Relaxed structures from a DFT study of La on Zn's site in ZnTe (F-43m)

They can include metastable forms and reference structures, such as a clean host or a free molecule. Learned potentials proposed many of the starting structures, and made any amorphous part.

A periodic cell (LaTe64Zn63, atomic moments summing to 0.5 μB), relaxed in r2SCAN+rVV10:
128
Lattice="-12.1628 0 12.1628 0 12.1628 12.1628 -12.1628 12.1628 0" pbc="T T T"
Zn -3.136 3.195 0.059
Zn -6.096 3.062 3.049
Zn -9.122 6.089 3.041
Zn -3.052 6.101 3.049
Zn -3.142 0.024 3.125
Zn -12.146 9.068 3.116
Te -4.565 4.569 4.566
Te -7.601 7.606 4.561
Te -10.64 10.648 4.556
Te -13.699 13.683 4.554
Zn -0.043 5.966 5.967
Zn -6.163 12.144 6
Zn -9.165 15.167 6.023
Zn -3.052 3.039 6.077
Zn -9.112 3.062 6.066
Zn -6.08 6.094 6.082
Zn -9.13 9.128 6.074
Zn -12.191 12.148 6.066
Te -7.596 4.57 7.597
Te -10.647 7.602 7.591
Te -4.557 7.621 7.605
Te -13.704 10.624 7.587
Te -7.609 10.638 7.604
Te -16.734 13.675 7.591
Te -10.667 13.667 7.589
Te -13.699 16.72 7.608
Zn -9.038 0.025 9.021
Zn -12.101 3.196 9.027
Zn -6.086 3.039 9.111
Zn -9.113 6.101 9.11
Zn -3.041 6.11 9.122
Zn -12.182 9.112 9.108
Zn -6.08 9.13 9.126
Zn -15.218 12.151 9.107
Zn -9.142 12.164 9.116
Zn -12.171 15.194 9.114
Zn -6.114 15.195 9.112
Zn -9.102 18.183 9.108
Te -10.609 4.59 10.64
Te -13.703 7.589 10.623
Te -7.607 7.608 10.639
Te -16.738 10.625 10.621
Te -10.662 10.634 10.629
Te -19.77 13.683 10.627
Te -13.696 13.673 10.628
Te -7.617 13.672 10.645
Te -16.717 16.72 10.627
Te -10.657 16.717 10.64
Te -4.597 10.629 10.723
Te -13.669 19.826 10.656
La -1.212 11.127 10.953
Zn -6.197 5.965 12.12
Zn -12.187 6.07 12.138
Zn -15.217 9.112 12.144
Zn -18.259 12.148 12.134
Zn -21.209 9.069 12.18
Zn -9.148 9.117 12.154
Zn -12.175 12.16 12.15
Zn -6.116 12.186 12.215
Zn -21.453 15.041 12.18
Zn -15.211 15.194 12.153
Zn -9.131 15.206 12.163
Zn -12.154 18.256 12.171
Zn -6.1 18.254 12.163
Zn -15.402 21.158 12.35
Te -23.07 13.429 13.417
Te -19.872 16.608 13.627
Te -13.685 4.59 13.716
Te -16.734 7.602 13.678
Te -10.663 7.584 13.663
Te -19.77 10.649 13.685
Te -13.696 10.634 13.665
Te -7.629 10.627 13.686
Te -16.735 13.667 13.659
Te -10.653 13.679 13.673
Te -4.573 13.709 13.691
Te -13.686 16.717 13.668
Te -7.612 16.727 13.681
Te -16.865 19.587 13.727
Te -10.641 19.772 13.684
Te -13.86 22.655 13.911
Zn -21.44 12.224 15.048
Zn -24.307 15.042 15.035
Zn -9.17 6.011 15.155
Zn -18.251 9.128 15.196
Zn -12.171 9.118 15.179
Zn -6.137 9.082 15.2
Zn -15.209 12.165 15.184
Zn -9.128 12.166 15.197
Zn -18.302 15.167 15.16
Zn -12.162 15.206 15.194
Zn -15.217 18.183 15.223
Te -19.851 13.638 16.637
Te -22.861 16.609 16.616
Te -13.687 7.608 16.719
Te -16.722 10.639 16.717
Te -10.638 10.627 16.696
Te -13.68 13.673 16.709
Te -7.609 13.688 16.716
Te -16.771 16.664 16.698
Te -10.644 16.726 16.713
Te -19.805 19.689 16.683
Te -13.714 19.724 16.731
Te -16.793 22.765 16.734
Zn -15.199 9.132 18.247
Zn -9.125 9.082 18.189
Zn -12.11 12.186 18.21
Zn -6.096 12.163 18.231
Zn -15.213 15.195 18.212
Zn -18.266 18.207 18.222
Zn -12.163 18.254 18.226
Zn -15.229 21.269 18.233
Te -22.761 19.588 19.624
Te -13.6 10.63 19.731
Te -16.821 13.702 19.667
Te -19.791 16.664 19.717
Te -13.715 16.752 19.698
Te -16.752 19.738 19.737
Te -19.756 22.765 19.696
Te -10.634 13.71 19.753
Zn -24.136 21.159 21.089
Zn -15.274 12.359 21.215
Zn -15.223 18.235 21.265
Zn -18.255 21.27 21.26
Te -22.577 22.657 22.631
Te -13.793 14.094 22.693
Te -16.79 16.753 22.773
Te -19.758 19.725 22.775

A periodic cell (LaTe64Zn63, charge +1), relaxed in r2SCAN+rVV10:
128
Lattice="-12.1628 0 12.1628 0 12.1628 12.1628 -12.1628 12.1628 0" pbc="T T T"
Zn -2.866 2.861 0.005
Zn -5.971 5.967 0.031
La -11.297 11.268 0.869
Zn -6.101 3.055 3.045
Zn -3.054 6.097 3.044
Zn -6.114 9.137 3.022
Zn -3.188 0.056 3.166
Zn -0.063 3.178 3.159
Te -7.622 7.618 4.541
Te -10.686 10.679 4.481
Te -4.572 4.567 4.558
Te -13.706 13.697 4.572
Zn -6.08 0.011 6.084
Zn -3.063 3.061 6.097
Zn -6.094 6.091 6.069
Zn -0.016 6.069 6.078
Zn -15.206 9.093 6.133
Zn -9.14 9.136 6.05
Zn -3.051 9.117 6.066
Zn -12.189 12.185 6.087
Zn -9.099 15.202 6.13
Zn -12.133 5.967 6.192
Zn -5.973 12.128 6.189
Te -7.606 4.567 7.591
Te -10.643 7.614 7.596
Te -4.572 7.602 7.591
Te -13.678 10.638 7.606
Te -7.62 10.636 7.595
Te -16.722 13.68 7.604
Te -10.643 13.673 7.606
Te -13.686 16.718 7.605
Zn -8.996 0.056 8.975
Zn -0.057 8.995 8.975
Zn -6.067 3.061 9.099
Zn -9.119 6.096 9.11
Zn -3.063 6.069 9.1
Zn -18.194 9.093 9.12
Zn -12.164 9.122 9.136
Zn -6.097 9.117 9.112
Zn -15.201 12.167 9.125
Zn -9.124 12.161 9.137
Zn -12.168 15.2 9.124
Zn -9.099 18.193 9.118
Zn -15.162 6.01 9.164
Zn -6.016 15.159 9.163
Zn -12.159 2.861 9.297
Zn -2.868 12.162 9.295
Te -10.641 4.569 10.634
Te -7.602 7.596 10.645
Te -16.72 10.638 10.648
Te -4.575 10.636 10.637
Te -19.754 13.698 10.619
Te -13.679 13.676 10.646
Te -16.721 16.717 10.639
Te -10.642 16.716 10.649
Te -13.703 19.753 10.622
Te -13.673 7.589 10.653
Te -10.637 10.633 10.651
Te -7.595 13.667 10.655
Zn -9.004 3.178 12.099
Zn -6.085 6.069 12.146
Zn -3.188 8.995 12.104
Zn -18.24 12.186 12.137
Zn -12.189 18.237 12.137
Zn -12.145 6.084 12.181
Zn -15.19 9.122 12.162
Zn -9.119 9.114 12.172
Zn -6.089 12.141 12.183
Zn -12.158 12.155 12.168
Zn -15.202 15.199 12.157
Zn -9.125 15.187 12.163
Te -19.845 10.68 13.639
Te -10.689 19.843 13.637
Te -13.692 4.57 13.685
Te -16.731 7.615 13.682
Te -10.626 7.589 13.7
Te -13.674 10.633 13.688
Te -7.598 10.618 13.7
Te -16.72 13.673 13.683
Te -10.637 13.669 13.688
Te -4.578 13.685 13.688
Te -19.699 16.745 13.721
Te -13.677 16.715 13.683
Te -7.624 16.729 13.684
Te -16.762 19.683 13.719
Te -22.606 14.027 13.881
Te -14.049 22.584 13.898
Zn -12.153 9.114 15.206
Zn -15.19 12.161 15.201
Zn -9.117 12.151 15.209
Zn -18.196 15.202 15.226
Zn -12.163 15.186 15.201
Zn -21.271 18.24 15.217
Zn -15.207 18.192 15.226
Zn -9.142 18.279 15.186
Zn -18.249 21.262 15.215
Zn -21.166 12.326 15.321
Zn -12.325 21.159 15.334
Te -13.68 7.596 16.723
Te -16.731 10.636 16.704
Te -10.626 10.619 16.727
Te -13.671 13.666 16.731
Te -7.602 13.676 16.724
Te -10.643 16.727 16.703
Te -19.741 19.73 16.747
Te -22.766 16.745 16.79
Te -16.683 16.675 16.781
Te -16.76 22.758 16.794
Te -19.635 13.701 16.853
Te -13.709 19.626 16.855
Zn -12.144 12.14 18.237
Zn -9.12 15.215 18.227
Zn -21.273 21.262 18.238
Zn -15.163 15.159 18.309
Zn -18.221 18.214 18.267
Te -10.64 13.685 19.75
Te -22.769 19.683 19.727
Te -19.695 22.757 19.729
Te -13.689 10.635 19.752
Te -19.707 16.676 19.806
Te -16.683 19.697 19.806
Te -16.607 13.617 19.882
Te -13.623 16.596 19.884
Te -22.588 22.584 22.439
Te -19.633 19.625 22.78
Te -16.604 16.596 22.867
Te -13.375 13.372 23.114
Zn -21.155 21.159 24.164

A periodic cell (LaTe27Zn26, charge +1), relaxed in r2SCAN+rVV10:
54
Lattice="9.1221 0 -9.1221 0 9.1221 -9.1221 9.1221 9.1221 0" pbc="T T T"
Te 13.672 13.637 -16.686
Te 10.964 10.781 -16.572
Te 16.517 16.343 -16.501
Zn 12.167 15.188 -15.184
Zn 9.336 12.277 -15.089
Zn 15.053 18.039 -15.036
Te 7.669 10.545 -13.773
Te 10.684 7.535 -13.695
Te 13.684 10.631 -13.672
Te 16.706 13.643 -13.653
Te 10.66 13.792 -13.526
Te 13.524 16.687 -13.505
Zn 9.177 9.053 -12.159
Zn 6.134 12.11 -12.213
Zn 6.083 6.071 -12.14
Zn 12.172 12.137 -12.148
Zn 2.861 9.101 -11.956
Zn 9.15 15.353 -11.975
Te 16.565 10.801 -10.952
Te 10.693 4.522 -10.676
Te 13.713 7.532 -10.667
Te 4.62 10.588 -10.677
Te 7.63 13.611 -10.666
Te 7.623 7.564 -10.638
Te 10.663 10.596 -10.641
Te 13.537 13.803 -10.644
Te 10.354 16.987 -10.336
Zn 15.09 12.286 -9.309
Zn 9.184 6.053 -9.159
Zn 12.181 9.049 -9.154
Zn 3.18 12.201 -9.216
Zn 6.016 15.043 -9.19
Zn 6.106 9.097 -9.104
Zn 9.129 12.118 -9.11
Zn 11.987 15.354 -9.127
La 8.132 0.886 -8.136
Te 7.666 4.444 -7.655
Te 13.781 10.551 -7.651
Te 4.599 7.531 -7.615
Te 10.659 7.562 -7.6
Te 7.613 10.606 -7.59
Te 10.678 13.612 -7.613
Zn 6.126 6.013 -6.11
Zn 9.131 9.096 -6.079
Zn 6.101 12.125 -6.075
Zn 12.225 12.12 -6.106
Zn 0.086 5.927 -5.995
Zn 3.166 9.021 -6.019
Te 4.616 4.494 -4.596
Te 7.627 7.533 -4.583
Te 10.696 10.59 -4.596
Zn 0.11 3.079 -3.156
Zn 3.093 6.027 -3.075
Zn 6.034 9.022 -3.146

A periodic cell (LaTe27Zn26, charge -1), relaxed in r2SCAN+rVV10:
54
Lattice="9.1221 0 -9.1221 0 9.1221 -9.1221 9.1221 9.1221 0" pbc="T T T"
Te 13.708 13.692 -16.688
Te 16.672 16.457 -16.592
Te 10.879 10.899 -16.534
Zn 15.224 18.11 -15.159
Zn 9.149 12.266 -15.122
Zn 15.307 12.278 -15.131
Te 13.631 10.679 -13.784
Te 10.66 7.615 -13.713
Te 7.619 10.611 -13.714
Te 16.915 13.6 -13.586
Te 10.622 13.786 -13.62
Te 13.678 16.68 -13.63
Zn 15.301 15.128 -12.257
Zn 9.136 9.104 -12.153
Zn 15.073 9.135 -12.24
Zn 12.169 12.183 -12.194
Zn 12.103 18.186 -12.148
Te 16.16 11.232 -11.189
Te 10.613 4.588 -10.76
Te 7.573 7.605 -10.651
Te 10.658 10.637 -10.655
Te 4.517 10.651 -10.662
Te 7.599 13.64 -10.659
Te 13.528 13.856 -10.683
Te 13.7 7.583 -10.642
Te 10.47 16.886 -10.528
Zn 12.187 3.226 -9.194
Zn 9.132 6.057 -9.187
Zn 14.916 12.267 -9.169
Zn 12.001 15.309 -9.16
Zn 12.14 9.088 -9.131
Zn 6.063 9.17 -9.135
Zn 9.132 12.147 -9.107
Zn 6.054 15.13 -9.138
La 8.457 0.783 -8.942
Te 7.57 4.498 -7.668
Te 4.548 7.591 -7.643
Te 10.608 7.564 -7.617
Te 13.721 10.547 -7.598
Te 7.593 10.647 -7.595
Te 10.692 13.634 -7.613
Zn 3.097 3.001 -6.089
Zn 6.088 6.092 -6.114
Zn 12.172 6.109 -6.09
Zn 3.072 9.097 -6.089
Zn 9.128 9.13 -6.081
Zn 0.064 5.949 -5.999
Te 4.583 4.561 -4.586
Te 7.574 7.616 -4.561
Te 10.693 10.614 -4.617
Zn 6.066 3.012 -3.065
Zn 3.051 6.108 -3.06
Zn 9.114 6.168 -2.957
Zn 0.84 1.902 -2.052

A periodic cell (LaTe27Zn26, atomic moments summing to 0.6 μB), relaxed in r2SCAN+rVV10:
54
Lattice="9.1221 0 -9.1221 0 9.1221 -9.1221 9.1221 9.1221 0" pbc="T T T"
Te 10.851 10.724 -16.677
Te 13.666 13.653 -16.718
Te 16.552 16.465 -16.582
Zn 12.158 15.185 -15.206
Zn 9.347 12.32 -15.144
Zn 14.998 18.028 -15.047
Te 7.624 10.58 -13.751
Te 10.659 7.562 -13.728
Te 13.663 10.631 -13.712
Te 16.713 13.662 -13.703
Te 10.682 13.767 -13.546
Te 13.544 16.634 -13.512
Zn 9.155 9.078 -12.191
Zn 12.189 12.132 -12.152
Zn 6.107 6.042 -12.142
Zn 9.172 15.339 -12.028
Zn 12.013 18.195 -12.002
Te 16.675 10.734 -11.02
Te 10.678 4.538 -10.705
Te 7.616 7.584 -10.659
Te 13.702 7.571 -10.685
Te 4.591 10.617 -10.692
Te 10.645 10.609 -10.659
Te 7.614 13.651 -10.677
Te 13.594 13.751 -10.643
Te 10.419 16.923 -10.417
Zn 15.164 12.257 -9.312
Zn 9.188 6.082 -9.187
Zn 12.154 9.058 -9.163
Zn 12.032 15.325 -9.191
Zn 6.084 9.118 -9.133
Zn 9.117 12.148 -9.134
La 7.832 1.211 -8.007
Te 7.682 4.589 -7.617
Te 4.572 7.563 -7.641
Te 10.651 7.567 -7.614
Te 13.642 10.541 -7.585
Te 7.604 10.619 -7.614
Te 10.663 13.65 -7.639
Zn 6.087 6.073 -6.112
Zn 3.101 9.075 -6.086
Zn 9.121 9.107 -6.097
Zn 6.082 12.141 -6.096
Zn 12.171 12.149 -6.108
Zn 9.159 15.111 -6.066
Te 4.583 4.528 -4.61
Te 7.623 7.548 -4.6
Te 10.7 10.584 -4.612
Zn 6.048 9.064 -3.168
Zn 9.225 12.196 -3.2
Zn 6.106 3.029 -3.09
Zn 3.071 6.069 -3.088
Zn 3.122 3.076 -0.073
Zn 6.022 5.988 -0.05

A periodic cell (LaTe27Zn26, charge +1), relaxed in HSE06:
54
Lattice="9.1221 0 -9.1221 0 9.1221 -9.1221 9.1221 9.1221 0" pbc="T T T"
Zn 11.986 11.986 -18.236
Zn 15.077 15.098 -18.051
Te 10.314 10.328 -17.053
Te 13.537 13.533 -16.722
Te 16.522 16.533 -16.342
Zn 11.983 9.154 -15.381
Zn 9.13 11.988 -15.378
Zn 15.199 12.168 -15.206
Zn 9.22 6.033 -15.044
Te 13.541 10.648 -13.825
Te 10.644 13.536 -13.828
Te 16.705 13.671 -13.677
Te 13.679 16.702 -13.686
Te 10.693 7.64 -13.622
Te 7.642 10.698 -13.611
Zn 15.092 9.318 -12.273
Zn 9.316 15.101 -12.287
Zn 12.16 12.168 -12.168
Zn 6.099 6.102 -12.145
Zn 12.248 6.154 -12.099
Zn 9.141 9.142 -12.113
Zn 6.152 12.27 -12.091
Te 16.551 10.983 -10.812
Te 11.019 16.538 -10.836
Te 13.689 13.672 -10.661
Te 10.698 4.62 -10.604
Te 7.613 7.608 -10.63
Te 13.802 7.68 -10.555
Te 4.634 10.698 -10.601
Te 10.667 10.665 -10.605
Te 7.695 13.815 -10.548
Zn 9.14 6.128 -9.103
Zn 6.132 9.143 -9.101
Zn 12.193 9.191 -9.056
Zn 9.19 12.198 -9.055
Zn 6.036 3.191 -9.016
Zn 3.2 6.035 -9.022
Te 10.664 7.635 -7.58
Te 7.641 10.666 -7.577
Te 7.64 4.621 -7.545
Te 4.622 7.642 -7.549
Te 13.715 10.698 -7.544
Te 10.696 13.728 -7.548
Zn 12.155 6.074 -6.089
Zn 9.189 9.192 -6.051
Zn 3.102 3.115 -6.019
Zn 6.145 6.155 -5.994
Zn 6.023 0.119 -5.918
Te 4.625 4.626 -4.497
Te 10.7 10.697 -4.527
Te 7.689 7.681 -4.441
Zn 3.203 0.118 -3.096
Zn 0.104 3.189 -3.083
La 8.277 8.234 -0.847

A periodic cell (LaTe27Zn26, charge -1), relaxed in HSE06:
54
Lattice="9.1221 0 -9.1221 0 9.1221 -9.1221 9.1221 9.1221 0" pbc="T T T"
Te 13.689 13.727 -16.726
Te 11.074 11.177 -16.355
Te 16.312 16.527 -16.402
Zn 15.199 12.22 -15.198
Zn 12.034 15.093 -15.129
Zn 18.129 15.157 -15.085
Te 10.608 7.743 -13.795
Te 10.431 13.516 -13.832
Te 7.533 10.715 -13.603
Te 16.727 13.615 -13.555
Te 13.576 16.629 -13.625
Te 13.817 10.729 -13.511
Zn 12.142 6.202 -12.237
Zn 9.066 9.204 -12.154
Zn 12.069 12.32 -12.226
Zn 6.06 6.095 -12.105
Zn 15.391 9.213 -12.045
Te 10.695 16.641 -10.914
Te 10.685 4.617 -10.697
Te 13.675 7.691 -10.679
Te 4.577 10.647 -10.69
Te 7.582 13.774 -10.652
Te 7.63 7.594 -10.629
Te 10.64 10.691 -10.643
Te 13.726 13.609 -10.62
Te 17.021 10.503 -10.449
Zn 12.202 15.231 -9.277
Zn 6.263 3.024 -9.15
Zn 15.109 6.097 -9.174
Zn 6.106 9.155 -9.151
Zn 9.092 12.221 -9.156
Zn 9.136 6.06 -9.098
Zn 12.165 9.189 -9.098
La 0.636 8.683 -8.232
Te 4.545 7.625 -7.652
Te 10.586 13.818 -7.653
Te 10.67 7.601 -7.607
Te 7.595 10.684 -7.613
Te 13.716 10.697 -7.598
Te 7.689 4.54 -7.54
Zn 8.147 1.785 -7.184
Zn 3.04 3.15 -6.161
Zn 6.106 6.084 -6.152
Zn 9.128 9.13 -6.123
Zn 3.292 9.307 -6.031
Zn 5.904 0.08 -5.834
Te 10.653 10.702 -4.653
Te 4.538 4.637 -4.593
Te 7.581 7.636 -4.604
Zn 9.12 6.001 -3.221
Zn 3.053 0.079 -3.131
Zn 0.04 2.963 -2.97
Zn 6.05 3.129 -3.024
Zn 3.164 3.12 -0.104

A periodic cell (LaTe27Zn26, charge -2, net moment 1 μB), relaxed in HSE06:
54
Lattice="9.1221 0 -9.1221 0 9.1221 -9.1221 9.1221 9.1221 0" pbc="T T T"
Te 13.703 13.746 -16.746
Te 10.942 11.391 -16.49
Te 16.391 16.551 -16.457
Zn 12.234 9.423 -15.257
Zn 15.168 12.204 -15.214
Zn 12.043 15.083 -15.128
Zn 5.959 9.163 -14.98
Zn 18.086 15.153 -15.042
Te 10.432 13.53 -13.809
Te 10.515 7.747 -13.744
Te 7.538 10.719 -13.601
Te 13.747 10.709 -13.575
Te 16.698 13.565 -13.551
Te 13.596 16.617 -13.626
Zn 12.111 6.24 -12.27
Zn 12.071 12.305 -12.226
Zn 6.055 6.059 -12.096
Zn 9.001 9.181 -12.114
Zn 15.368 9.255 -12.07
Te 10.706 16.659 -10.841
Te 10.681 4.64 -10.737
Te 13.668 7.701 -10.694
Te 4.598 10.65 -10.707
Te 7.581 13.782 -10.66
Te 7.611 7.558 -10.599
Te 10.62 10.686 -10.637
Te 13.751 13.548 -10.608
Te 17.038 10.454 -10.442
Zn 12.265 15.215 -9.285
Zn 15.129 6.131 -9.176
Zn 6.107 9.142 -9.152
Zn 6.317 2.976 -9.113
Zn 9.135 6.022 -9.079
Zn 12.161 9.19 -9.098
Zn 9.099 12.246 -9.147
La 0.882 8.599 -8.01
Te 4.543 7.656 -7.666
Te 10.669 7.593 -7.604
Te 7.601 10.685 -7.619
Te 13.719 10.68 -7.582
Te 10.595 13.838 -7.633
Te 7.715 4.514 -7.497
Zn 8.158 1.685 -7.226
Zn 3.043 3.149 -6.154
Zn 6.108 6.105 -6.198
Zn 9.128 9.128 -6.114
Te 4.536 4.67 -4.606
Te 7.579 7.635 -4.597
Te 10.663 10.692 -4.639
Zn 9.148 6.039 -3.185
Zn 12.18 9.173 -3.114
Zn 6.051 3.141 -3.048
Zn 0.023 2.939 -2.948
Zn 3.189 3.163 -0.17

A periodic cell (LaTe27Zn26, net moment 1 μB), relaxed in HSE06:
54
Lattice="9.1221 0 -9.1221 0 9.1221 -9.1221 9.1221 9.1221 0" pbc="T T T"
Zn 11.995 11.982 -18.201
Zn 15.034 15.089 -18.005
Te 10.355 10.348 -17.011
Te 13.558 13.49 -16.675
Te 16.584 16.601 -16.47
Zn 12.012 9.204 -15.353
Zn 9.166 11.984 -15.371
Zn 12.182 15.173 -15.185
Zn 9.188 6.094 -15.1
Zn 6.046 9.188 -15.092
Te 13.596 10.633 -13.77
Te 10.691 13.493 -13.808
Te 16.727 13.705 -13.683
Te 13.688 16.703 -13.676
Te 10.692 7.649 -13.634
Te 7.631 10.682 -13.632
Zn 9.363 15.089 -12.33
Zn 9.232 3.216 -12.193
Zn 3.151 9.187 -12.194
Zn 15.166 9.37 -12.197
Zn 6.105 6.101 -12.139
Zn 12.231 6.162 -12.104
Zn 9.141 9.147 -12.123
Zn 12.201 12.147 -12.131
Zn 6.132 12.242 -12.112
Te 10.89 16.605 -10.776
Te 16.676 11.054 -10.692
Te 10.724 4.623 -10.592
Te 7.624 7.609 -10.62
Te 4.613 10.682 -10.612
Te 10.666 10.658 -10.592
Te 13.682 13.706 -10.639
Te 7.664 13.789 -10.579
Te 13.719 7.64 -10.501
Zn 3.144 6.096 -9.055
Zn 9.149 6.111 -9.095
Zn 6.122 9.148 -9.101
Zn 9.179 12.217 -9.066
Zn 6.05 3.215 -9.015
Zn 12.181 9.184 -9.02
Te 10.683 7.605 -7.562
Te 4.611 7.65 -7.55
Te 7.654 10.658 -7.577
Te 10.688 13.742 -7.556
Te 7.65 4.622 -7.52
Te 13.72 10.707 -7.543
Zn 9.226 9.184 -6.062
Zn 3.093 3.121 -6.029
Zn 6.142 6.163 -6.01
Zn 6.115 12.146 -6.043
Te 4.618 4.637 -4.504
Te 7.745 7.642 -4.522
Te 10.702 10.707 -4.523
La 7.941 8.078 -1.177

A periodic cell (LaTe27Zn26, charge -3), relaxed in HSE06:
54
Lattice="9.1221 0 -9.1221 0 9.1221 -9.1221 9.1221 9.1221 0" pbc="T T T"
Zn 12.364 12.354 -18.19
Zn 15.344 15.342 -18.142
Te 16.902 16.911 -16.835
Te 13.836 13.835 -16.65
Te 11.299 11.288 -16.15
Zn 9.062 6.193 -15.212
Zn 15.282 18.18 -15.22
Zn 15.079 12.077 -15.068
Zn 12.073 15.096 -15.078
Te 13.531 10.471 -13.757
Te 10.461 13.535 -13.782
Te 16.678 13.723 -13.728
Te 13.693 16.692 -13.711
Te 10.603 7.605 -13.6
Te 7.536 10.614 -13.582
Zn 12.164 12.176 -12.313
Zn 15.082 9.179 -12.203
Zn 18.149 12.234 -12.191
Zn 9.179 15.082 -12.199
Zn 12.181 18.14 -12.162
Zn 6.069 6.083 -12.118
Zn 12.138 6.113 -12.129
Zn 9.104 9.132 -12.105
Zn 6.06 12.153 -12.096
Te 16.498 10.803 -10.772
Te 13.671 13.632 -10.678
Te 10.779 16.479 -10.72
Te 10.636 4.535 -10.613
Te 7.611 7.583 -10.586
Te 13.694 7.598 -10.588
Te 4.531 10.604 -10.601
Te 10.659 10.675 -10.619
Te 7.59 13.69 -10.586
Zn 3.213 6.071 -9.062
Zn 6.104 9.11 -9.053
Zn 12.183 9.171 -9.085
Zn 9.158 12.199 -9.071
Zn 6.116 3.197 -9.04
Zn 9.12 6.071 -9.042
Te 10.674 7.606 -7.552
Te 13.727 10.67 -7.55
Te 7.678 4.581 -7.466
Te 4.633 7.62 -7.518
Te 7.607 10.673 -7.544
Te 10.671 13.736 -7.547
Zn 2.002 8.396 -7.06
Zn 8.425 1.951 -6.977
Zn 3.054 3.061 -6.031
Zn 6.155 6.131 -6.043
Zn 9.111 9.114 -6.037
Te 4.576 4.589 -4.509
Te 10.642 10.641 -4.494
Te 7.627 7.621 -4.445
La 0.764 0.796 -0.077

A periodic cell (LaTe27Zn26, charge -1, net moment 2 μB), relaxed in HSE06:
54
Lattice="9.1221 0 -9.1221 0 9.1221 -9.1221 9.1221 9.1221 0" pbc="T T T"
Zn 15.302 15.299 -18.176
Zn 12.172 12.195 -17.968
Te 16.917 16.877 -16.928
Te 13.765 13.717 -16.699
Te 10.511 10.609 -16.495
Zn 18.176 15.309 -15.311
Zn 15.338 18.159 -15.342
Zn 12.126 15.146 -15.217
Zn 12.122 9.128 -15.135
Te 16.7 13.728 -13.767
Te 13.831 16.579 -13.837
Te 10.607 7.561 -13.658
Te 13.657 10.634 -13.657
Te 10.615 13.655 -13.675
Te 7.525 10.593 -13.649
Zn 12.372 18.035 -12.364
Zn 9.101 9.113 -12.158
Zn 17.972 12.226 -12.159
Zn 12.119 6.072 -12.121
Zn 15.138 9.132 -12.113
Zn 12.137 12.161 -12.141
Zn 15.215 15.151 -12.13
Te 10.771 16.557 -10.773
Te 4.585 10.552 -10.687
Te 10.589 4.62 -10.572
Te 7.582 7.576 -10.624
Te 13.653 7.561 -10.61
Te 10.62 10.618 -10.625
Te 7.571 13.662 -10.634
Te 13.667 13.661 -10.622
Te 16.484 10.635 -10.512
Zn 3.054 6.049 -9.092
Zn 9.049 6.076 -9.057
Zn 6.07 9.094 -9.101
Zn 12.152 9.11 -9.101
Zn 9.114 12.173 -9.113
Zn 15.085 12.174 -9.02
Te 4.519 7.614 -7.57
Te 10.616 7.573 -7.585
Te 7.597 10.617 -7.591
Te 10.631 13.666 -7.572
Te 7.532 4.557 -7.537
Te 13.639 10.594 -7.528
Zn 9.113 9.099 -6.059
Zn 6.066 12.123 -6.056
Zn 3.035 3.035 -6.046
Zn 9.024 3.043 -5.98
Zn 6.044 6.119 -6.035
Te 10.703 10.556 -4.581
Te 4.528 4.564 -4.526
Te 7.572 7.62 -4.513
Zn 9.092 6.046 -3.053
Zn 6.046 3.027 -3.032
La 1.329 1.371 -1.34

A periodic cell (LaTe27Zn26, charge +1), relaxed in DD-RSH-CAM:
54
Lattice="9.1221 0 -9.1221 0 9.1221 -9.1221 9.1221 9.1221 0" pbc="T T T"
Zn 15.063 15.083 -18.036
Te 10.257 10.277 -17.109
Te 13.508 13.506 -16.727
Te 16.531 16.545 -16.358
Zn 11.951 9.142 -15.413
Zn 15.198 12.17 -15.204
Zn 9.225 6.043 -15.042
Te 13.513 10.643 -13.855
Te 10.638 13.511 -13.855
Te 16.709 13.669 -13.675
Te 13.68 16.708 -13.684
Te 10.701 7.643 -13.611
Te 7.646 10.707 -13.598
Zn 15.076 9.329 -12.287
Zn 9.33 15.085 -12.299
Zn 9.235 3.189 -12.196
Zn 12.162 12.17 -12.17
Zn 6.096 6.098 -12.148
Zn 12.269 6.165 -12.088
Zn 9.141 9.14 -12.112
Zn 6.164 12.291 -12.081
Te 16.555 10.976 -10.807
Te 11.012 16.545 -10.831
Te 13.689 13.671 -10.658
Te 10.706 4.631 -10.601
Te 7.609 7.605 -10.634
Te 4.647 10.708 -10.597
Te 10.669 10.668 -10.606
Te 13.818 7.694 -10.54
Te 7.708 13.833 -10.534
Zn 9.139 6.127 -9.105
Zn 6.133 9.141 -9.101
Zn 12.193 9.193 -9.053
Zn 9.193 12.197 -9.052
Zn 6.045 3.191 -9.008
Zn 3.205 6.041 -9.015
Te 10.665 7.632 -7.58
Te 7.64 10.669 -7.574
Te 7.643 4.631 -7.537
Te 4.633 7.644 -7.54
Te 13.719 10.7 -7.541
Te 10.697 13.736 -7.547
Zn 9.12 2.835 -6.285
Zn 12.16 6.074 -6.085
Zn 9.193 9.193 -6.051
Zn 3.099 3.115 -6.021
Zn 6.156 6.165 -5.973
Zn 6.036 0.126 -5.918
Te 4.625 4.627 -4.497
Te 10.702 10.7 -4.523
Te 7.703 7.696 -4.425
Zn 3.206 0.127 -3.085
La 8.289 8.244 -0.825
Zn 2.834 2.833 -0.003
